Relaxed structures: FeAl

Shear strain was applied to FeAl between [001] and [110]. The strain is the decrease of the right angle between them, in hundredths of a radian. Only the atoms relaxed in the strained cells.

FeAl (Pm-3m), spin-polarized, relaxed in LDA (our DFT code):
{"group": "Pm-3m", "cell": {"a": 2.815}, "sites": [["Al", "1b", 0.5, 0.5, 0.5], ["Fe", "1a", 0, 0, 0]]}

FeAl (Pm-3m), +1.5% shear strain between [001] and [110], spin-polarized, relaxed in PBEsol (VASP):
{"group": "C2/m", "cell": {"a": 4.025, "b": 4.025, "c": 2.846, "beta": 90.86}, "sites": [["Al", "2d", 0, 0.5, 0.5], ["Fe", "2a", 0, 0, 0]]}

FeAl (Pm-3m), +1.5% shear strain between [001] and [110], spin-polarized, relaxed in LDA (our DFT code):
{"group": "C2/m", "cell": {"a": 3.981, "b": 3.981, "c": 2.815, "beta": 90.86}, "sites": [["Al", "2d", 0, 0.5, 0.5], ["Fe", "2a", 0, 0, 0]]}

FeAl (Pm-3m), +1.5% shear strain between [001] and [110], spin-polarized, relaxed in r2SCAN (our DFT code):
{"group": "C2/m", "cell": {"a": 4.032, "b": 4.032, "c": 2.851, "beta": 90.86}, "sites": [["Al", "2d", 0, 0.5, 0.5], ["Fe", "2a", 0, 0, 0]]}

FeAl (Pm-3m), +3% shear strain between [001] and [110], spin-polarized, relaxed in PBEsol (VASP):
{"group": "C2/m", "cell": {"a": 4.025, "b": 4.025, "c": 2.846, "beta": 91.72}, "sites": [["Al", "2d", 0, 0.5, 0.5], ["Fe", "2a", 0, 0, 0]]}

FeAl (Pm-3m), +3% shear strain between [001] and [110], spin-polarized, relaxed in r2SCAN (our DFT code):
{"group": "C2/m", "cell": {"a": 4.032, "b": 4.032, "c": 2.851, "beta": 91.72}, "sites": [["Al", "2d", 0, 0.5, 0.5], ["Fe", "2a", 0, 0, 0]]}

FeAl (Pm-3m), +4.5% shear strain between [001] and [110], spin-polarized, relaxed in PBEsol (VASP):
{"group": "C2/m", "cell": {"a": 4.026, "b": 4.025, "c": 2.846, "beta": 92.58}, "sites": [["Al", "2d", 0, 0.5, 0.5], ["Fe", "2a", 0, 0, 0]]}

FeAl (Pm-3m), +4.5% shear strain between [001] and [110], spin-polarized, relaxed in LDA (our DFT code):
{"group": "C2/m", "cell": {"a": 3.982, "b": 3.981, "c": 2.816, "beta": 92.58}, "sites": [["Al", "2d", 0, 0.5, 0.5], ["Fe", "2a", 0, 0, 0]]}

FeAl (Pm-3m), +4.5% shear strain between [001] and [110], spin-polarized, relaxed in r2SCAN (our DFT code):
{"group": "C2/m", "cell": {"a": 4.033, "b": 4.032, "c": 2.852, "beta": 92.58}, "sites": [["Al", "2d", 0, 0.5, 0.5], ["Fe", "2a", 0, 0, 0]]}
